Relaxed structures: WAg

Films of WAg with (100) faces were cut to different thicknesses. Each has the bulk's composition, and bare surfaces. The in-plane lattice was held at the bulk's, and all atoms relaxed.

WAg (Cmme), relaxed in r2SCAN:
{"group": "Cmme", "cell": {"a": 3.154, "b": 4.472, "c": 9.372}, "sites": [["Ag", "4g", 0, 0.25, 0.6271], ["W", "4g", 0, 0.25, 0.1163]]}

WAg (Cmme), relaxed in r2SCAN+SOC:
{"group": "Cmme", "cell": {"a": 3.149, "b": 4.48, "c": 9.375}, "sites": [["Ag", "4g", 0, 0.25, 0.627], ["W", "4g", 0, 0.25, 0.1163]]}

The (100) surface of WAg (Cmme), 4.7 Å film, relaxed in r2SCAN:
12
Lattice="9.3721 0 0 0 4.4723 0 0 0 16.1473" pbc="T T F"
Ag 5.683 1.118 6.321
Ag 3.689 3.354 6.321
W 0.773 1.118 6.807
W 8.599 3.354 6.807
Ag 3.47 1.118 8.074
W 7.881 1.118 8.074
W 1.491 3.354 8.074
Ag 5.903 3.354 8.074
W 0.773 1.118 9.341
W 8.599 3.354 9.341
Ag 5.683 1.118 9.826
Ag 3.689 3.354 9.826

The (100) surface of WAg (Cmme), 4.7 Å film, relaxed in PBEsol:
12
Lattice="9.2675 0 0 0 4.4267 0 0 0 16.1473" pbc="T T F"
Ag 5.621 1.107 6.334
Ag 3.647 3.32 6.334
W 0.776 1.107 6.795
W 8.491 3.32 6.795
Ag 3.435 1.107 8.074
W 7.782 1.107 8.074
W 1.485 3.32 8.074
Ag 5.832 3.32 8.074
W 0.776 1.107 9.352
W 8.491 3.32 9.352
Ag 5.621 1.107 9.813
Ag 3.647 3.32 9.813

The (100) surface of WAg (Cmme), 4.7 Å film, relaxed in r2SCAN+SOC:
12
Lattice="9.3753 0 0 0 4.4803 0 0 0 16.1473" pbc="T T F"
Ag 5.682 1.12 6.328
Ag 3.694 3.36 6.328
W 0.774 1.12 6.81
W 8.601 3.36 6.81
Ag 3.466 1.12 8.074
W 7.878 1.12 8.074
W 1.498 3.36 8.074
Ag 5.909 3.36 8.074
W 0.774 1.12 9.337
W 8.601 3.36 9.337
Ag 5.682 1.12 9.819
Ag 3.694 3.36 9.819

The (100) surface of WAg (Cmme), 6.3 Å film, relaxed in r2SCAN:
16
Lattice="9.3721 0 0 0 4.4723 0 0 0 17.721" pbc="T T F"
Ag 6.078 1.118 6.313
Ag 3.294 3.354 6.313
W 0.832 1.118 6.686
W 8.54 3.354 6.686
Ag 3.589 1.118 7.921
Ag 5.784 3.354 7.921
W 8.183 1.118 8.09
W 1.189 3.354 8.09
W 1.189 1.118 9.631
W 8.183 3.354 9.631
Ag 5.784 1.118 9.8
Ag 3.589 3.354 9.8
W 8.54 1.118 11.035
W 0.832 3.354 11.035
Ag 3.294 1.118 11.408
Ag 6.078 3.354 11.408

The (100) surface of WAg (Cmme), 6.3 Å film, relaxed in PBEsol:
16
Lattice="9.2675 0 0 0 4.4267 0 0 0 17.721" pbc="T T F"
Ag 6.015 1.107 6.317
Ag 3.252 3.32 6.317
W 0.833 1.107 6.688
W 8.434 3.32 6.688
Ag 3.555 1.107 7.922
Ag 5.712 3.32 7.922
W 8.072 1.107 8.099
W 1.195 3.32 8.099
W 1.195 1.107 9.622
W 8.072 3.32 9.622
Ag 5.712 1.107 9.799
Ag 3.555 3.32 9.799
W 8.434 1.107 11.033
W 0.833 3.32 11.033
Ag 3.252 1.107 11.404
Ag 6.015 3.32 11.404

The (100) surface of WAg (Cmme), 6.3 Å film, relaxed in r2SCAN+SOC:
16
Lattice="9.3753 0 0 0 4.4803 0 0 0 17.721" pbc="T T F"
Ag 6.081 1.12 6.319
Ag 3.294 3.36 6.319
W 0.838 1.12 6.693
W 8.537 3.36 6.693
Ag 3.592 1.12 7.921
Ag 5.783 3.36 7.921
W 8.183 1.12 8.095
W 1.192 3.36 8.095
W 1.192 1.12 9.626
W 8.183 3.36 9.626
Ag 5.783 1.12 9.8
Ag 3.592 3.36 9.8
W 8.537 1.12 11.028
W 0.838 3.36 11.028
Ag 3.294 1.12 11.402
Ag 6.081 3.36 11.402

The (100) surface of WAg (Cmme), 7.9 Å film, relaxed in r2SCAN:
20
Lattice="9.3721 0 0 0 4.4723 0 0 0 19.2947" pbc="T T F"
Ag 5.773 1.118 6.366
Ag 3.599 3.354 6.366
W 0.773 1.118 6.823
W 8.599 3.354 6.823
Ag 3.398 1.118 7.967
Ag 5.974 3.354 7.967
W 8.014 1.118 8.103
W 1.358 3.354 8.103
W 0.929 1.118 9.647
Ag 5.63 1.118 9.647
Ag 3.742 3.354 9.647
W 8.443 3.354 9.647
W 8.014 1.118 11.191
W 1.358 3.354 11.191
Ag 3.398 1.118 11.328
Ag 5.974 3.354 11.328
W 0.773 1.118 12.472
W 8.599 3.354 12.472
Ag 5.773 1.118 12.929
Ag 3.599 3.354 12.929

The (100) surface of WAg (Cmme), 7.9 Å film, relaxed in PBEsol:
20
Lattice="9.2675 0 0 0 4.4267 0 0 0 19.2947" pbc="T T F"
Ag 5.684 1.107 6.373
Ag 3.584 3.32 6.373
W 0.765 1.107 6.843
W 8.503 3.32 6.843
Ag 3.358 1.107 7.972
Ag 5.91 3.32 7.972
W 7.878 1.107 8.11
W 1.39 3.32 8.11
W 0.91 1.107 9.647
Ag 5.546 1.107 9.647
Ag 3.722 3.32 9.647
W 8.358 3.32 9.647
W 7.878 1.107 11.185
W 1.39 3.32 11.185
Ag 3.358 1.107 11.323
Ag 5.91 3.32 11.323
W 0.765 1.107 12.452
W 8.503 3.32 12.452
Ag 5.684 1.107 12.921
Ag 3.584 3.32 12.921

The (100) surface of WAg (Cmme), 7.9 Å film, relaxed in r2SCAN+SOC:
20
Lattice="9.3753 0 0 0 4.4803 0 0 0 19.2947" pbc="T T F"
Ag 5.775 1.12 6.378
Ag 3.6 3.36 6.378
W 0.775 1.12 6.82
W 8.601 3.36 6.82
Ag 3.397 1.12 7.97
Ag 5.978 3.36 7.97
W 8.021 1.12 8.109
W 1.354 3.36 8.109
W 0.934 1.12 9.647
Ag 5.632 1.12 9.647
Ag 3.743 3.36 9.647
W 8.442 3.36 9.647
W 8.021 1.12 11.186
W 1.354 3.36 11.186
Ag 3.397 1.12 11.325
Ag 5.978 3.36 11.325
W 0.775 1.12 12.475
W 8.601 3.36 12.475
Ag 5.775 1.12 12.917
Ag 3.6 3.36 12.917

The (100) surface of WAg (Cmme), 9.4 Å film, relaxed in r2SCAN:
24
Lattice="9.3721 0 0 0 4.4723 0 0 0 20.8683" pbc="T T F"
Ag 6.04 1.118 6.324
Ag 3.332 3.354 6.324
W 0.821 1.118 6.672
W 8.551 3.354 6.672
Ag 3.524 1.118 7.913
Ag 5.848 3.354 7.913
W 8.208 1.118 8.09
W 1.164 3.354 8.09
Ag 5.831 1.118 9.626
Ag 3.541 3.354 9.626
W 1.099 1.118 9.691
W 8.273 3.354 9.691
Ag 3.541 1.118 11.242
W 8.273 1.118 11.177
W 1.099 3.354 11.177
Ag 5.831 3.354 11.242
W 1.164 1.118 12.778
W 8.208 3.354 12.778
Ag 5.848 1.118 12.955
Ag 3.524 3.354 12.955
W 8.551 1.118 14.196
W 0.821 3.354 14.196
Ag 3.332 1.118 14.545
Ag 6.04 3.354 14.545

The (100) surface of WAg (Cmme), 9.4 Å film, relaxed in PBEsol:
24
Lattice="9.2675 0 0 0 4.4267 0 0 0 20.8683" pbc="T T F"
Ag 5.981 1.107 6.334
Ag 3.286 3.32 6.334
W 0.826 1.107 6.672
W 8.442 3.32 6.672
Ag 3.488 1.107 7.919
Ag 5.779 3.32 7.919
W 8.103 1.107 8.101
W 1.164 3.32 8.101
Ag 5.764 1.107 9.627
Ag 3.504 3.32 9.627
W 1.105 1.107 9.679
W 8.163 3.32 9.679
Ag 3.504 1.107 11.242
W 8.163 1.107 11.189
W 1.105 3.32 11.189
Ag 5.764 3.32 11.242
W 1.164 1.107 12.767
W 8.103 3.32 12.767
Ag 5.779 1.107 12.949
Ag 3.488 3.32 12.949
W 8.442 1.107 14.196
W 0.826 3.32 14.196
Ag 3.286 1.107 14.535
Ag 5.981 3.32 14.535

The (100) surface of WAg (Cmme), 9.4 Å film, relaxed in r2SCAN+SOC:
24
Lattice="9.3753 0 0 0 4.4803 0 0 0 20.8683" pbc="T T F"
Ag 6.041 1.12 6.334
Ag 3.335 3.36 6.334
W 0.829 1.12 6.684
W 8.547 3.36 6.684
Ag 3.526 1.12 7.919
Ag 5.849 3.36 7.919
W 8.204 1.12 8.099
W 1.171 3.36 8.099
Ag 5.831 1.12 9.63
Ag 3.544 3.36 9.63
W 1.099 1.12 9.687
W 8.276 3.36 9.687
Ag 3.544 1.12 11.239
W 8.276 1.12 11.181
W 1.099 3.36 11.181
Ag 5.831 3.36 11.239
W 1.171 1.12 12.769
W 8.204 3.36 12.769
Ag 5.849 1.12 12.95
Ag 3.526 3.36 12.95
W 8.547 1.12 14.184
W 0.829 3.36 14.184
Ag 3.335 1.12 14.534
Ag 6.041 3.36 14.534
